Relaxed structures: GaPO4

One point defect at a time was put into GaPO4: P vacancy; P interstitial. The perfect cell has 30 atoms. Its lattice was held, and the atoms relaxed.

A neutral P vacancy in GaPO4 (I-4), 30-atom cell, spin-polarized, relaxed in PBEsol (VASP):
29
Lattice="0 0 7.4282 -7.4003 2.4668 3.7141 -2.4668 -7.4003 3.7141" pbc="T T T"
O -0.429 -0.557 1.405
Ga -2.179 -0.119 1.927
O -2.885 -1.723 2.487
O -1.919 -4.039 2.992
P -2.382 -2.691 3.588
O -1.178 -2.002 4.251
O -3.511 -3.004 4.579
O -6.357 -1.935 4.576
Ga -4.935 -2.47 5.568
O -5.484 -3.884 6.565
O -4.388 -1.054 6.563
O -4.448 -6.201 6.881
O -5.419 1.265 6.885
P -5.156 -5.012 7.552
P -4.713 0.074 7.552
O -6.494 -5.501 8.147
O -3.374 0.56 8.147
O -4.197 -4.502 8.655
O -5.672 -0.437 8.656
O -9.44 -4.385 8.832
Ga -2.605 -5.232 9.213
Ga -7.263 0.294 9.214
Ga -7.689 -4.821 9.355
O -3.048 -7.011 9.675
O -6.819 2.073 9.676
O -6.986 -3.216 9.913
O -7.951 -0.899 10.42
P -7.487 -2.248 11.014
O -8.69 -2.937 11.679

A neutral P interstitial in GaPO4 (I-4), 30-atom cell, spin-polarized, relaxed in PBEsol (VASP):
31
Lattice="0 0 7.4282 -7.4003 2.4668 3.7141 -2.4668 -7.4003 3.7141" pbc="T T T"
O -1.053 -0.549 0.891
Ga -2.407 0.22 1.819
O -1.586 -3.368 2.603
O -2.915 -1.169 2.926
P -2.096 -2.295 3.58
O -3.805 -4.612 3.709
P -7.29 2.399 3.707
O -0.991 -1.679 4.453
O -6.532 -1.716 4.655
P -3.429 -3.542 4.763
Ga -5.23 -2.425 5.71
O -4.421 -5.717 6.517
O -4.305 -1.027 6.472
O -5.684 1.124 6.635
O -5.906 -3.66 6.898
P -4.899 0.045 7.408
P -5.075 -4.787 7.57
O -3.766 0.753 8.17
O -8.745 -4.191 8.268
O -6.047 -5.605 8.442
O -3.94 -4.143 8.374
O -5.857 -0.691 8.367
Ga -7.459 -4.889 9.372
Ga -7.221 -0.002 9.351
Ga -2.644 -4.869 9.48
O -2.87 -6.656 9.955
O -8.118 -1.354 10.171
O -6.839 -3.54 10.425
O -6.565 1.138 10.604
P -7.583 -2.409 11.175
O -8.754 -2.99 11.946
